Relaxed structures: ZrIr2Pt

One point defect at a time was put into ZrIr2Pt: Ir vacancy; Pt-on-Ir antisite; Pt vacancy. The perfect cell has 32 atoms. Its lattice was held, and the atoms relaxed.

A neutral Ir vacancy in ZrIr2Pt (P4/mmm), 32-atom cell, relaxed in r2SCAN:
{"group": "Immm", "cell": {"a": 7.998, "b": 7.998, "c": 15.671}, "sites": [["Ir", "2b", 0, 0.5, 0.5], ["Ir", "2c", 0, 0, 0.5], ["Ir", "2d", 0, 0.5, 0], ["Ir", "4i", 0, 0, 0.2469], ["Ir", "4j", 0, 0.5, 0.2544], ["Ir", "8k", 0.25, 0.25, 0.25], ["Ir", "8n", 0.2494, 0.2564, 0], ["Pt", "8l", 0, 0.25, 0.3746], ["Pt", "8l", 0, 0.2531, 0.1243], ["Zr", "8m", 0.2442, 0, 0.121], ["Zr", "8m", 0.2494, 0, 0.3729]]}

A neutral Ir vacancy in ZrIr2Pt (P4/mmm), 32-atom cell, relaxed in PBEsol:
{"group": "Immm", "cell": {"a": 7.948, "b": 7.948, "c": 15.597}, "sites": [["Ir", "2b", 0, 0.5, 0.5], ["Ir", "2c", 0, 0, 0.5], ["Ir", "2d", 0, 0.5, 0], ["Ir", "4i", 0, 0, 0.2471], ["Ir", "4j", 0, 0.5, 0.2543], ["Ir", "8k", 0.25, 0.25, 0.25], ["Ir", "8n", 0.2495, 0.2562, 0], ["Pt", "8l", 0, 0.2502, 0.3747], ["Pt", "8l", 0, 0.2533, 0.1244], ["Zr", "8m", 0.244, 0, 0.121], ["Zr", "8m", 0.2493, 0, 0.3731]]}

A neutral Pt-on-Ir antisite in ZrIr2Pt (P4/mmm), 32-atom cell, relaxed in r2SCAN:
{"group": "Immm", "cell": {"a": 7.998, "b": 7.998, "c": 15.671}, "sites": [["Ir", "2b", 0, 0.5, 0.5], ["Ir", "2c", 0, 0, 0.5], ["Ir", "2d", 0, 0.5, 0], ["Ir", "4i", 0, 0, 0.2496], ["Ir", "4j", 0, 0.5, 0.2499], ["Ir", "8k", 0.25, 0.25, 0.25], ["Ir", "8n", 0.2494, 0.2486, 0.5], ["Pt", "2a", 0, 0, 0], ["Pt", "8l", 0, 0.2499, 0.3747], ["Pt", "8l", 0, 0.2511, 0.1252], ["Zr", "8m", 0.248, 0.5, 0.3742], ["Zr", "8m", 0.2496, 0, 0.375]]}

A neutral Pt-on-Ir antisite in ZrIr2Pt (P4/mmm), 32-atom cell, relaxed in PBEsol:
{"group": "Immm", "cell": {"a": 7.948, "b": 7.948, "c": 15.597}, "sites": [["Ir", "2b", 0, 0.5, 0.5], ["Ir", "2c", 0, 0, 0.5], ["Ir", "2d", 0, 0.5, 0], ["Ir", "4i", 0, 0, 0.2496], ["Ir", "4j", 0, 0.5, 0.2499], ["Ir", "8k", 0.25, 0.25, 0.25], ["Ir", "8n", 0.2493, 0.2487, 0.5], ["Pt", "2a", 0, 0, 0], ["Pt", "8l", 0, 0.2499, 0.3748], ["Pt", "8l", 0, 0.251, 0.1252], ["Zr", "8m", 0.2481, 0.5, 0.3742], ["Zr", "8m", 0.2496, 0, 0.375]]}

A neutral Pt vacancy in ZrIr2Pt (P4/mmm), 32-atom cell, relaxed in r2SCAN:
{"group": "I4/mmm", "cell": {"a": 7.998, "c": 15.671}, "sites": [["Ir", "16n", 0, 0.2472, 0.374], ["Ir", "16n", 0, 0.2499, 0.1243], ["Pt", "2a", 0, 0, 0], ["Pt", "4c", 0, 0.5, 0], ["Pt", "4d", 0, 0.5, 0.25], ["Pt", "4e", 0, 0, 0.2501], ["Zr", "8f", 0.25, 0.25, 0.25], ["Zr", "8h", 0.2421, 0.2421, 0.5]]}

A neutral Pt vacancy in ZrIr2Pt (P4/mmm), 32-atom cell, relaxed in PBEsol:
{"group": "I4/mmm", "cell": {"a": 7.948, "c": 15.597}, "sites": [["Ir", "16n", 0, 0.2473, 0.374], ["Ir", "16n", 0, 0.2499, 0.1242], ["Pt", "2a", 0, 0, 0], ["Pt", "4c", 0, 0.5, 0], ["Pt", "4d", 0, 0.5, 0.25], ["Pt", "4e", 0, 0, 0.25], ["Zr", "8f", 0.25, 0.25, 0.25], ["Zr", "8h", 0.2422, 0.2422, 0.5]]}
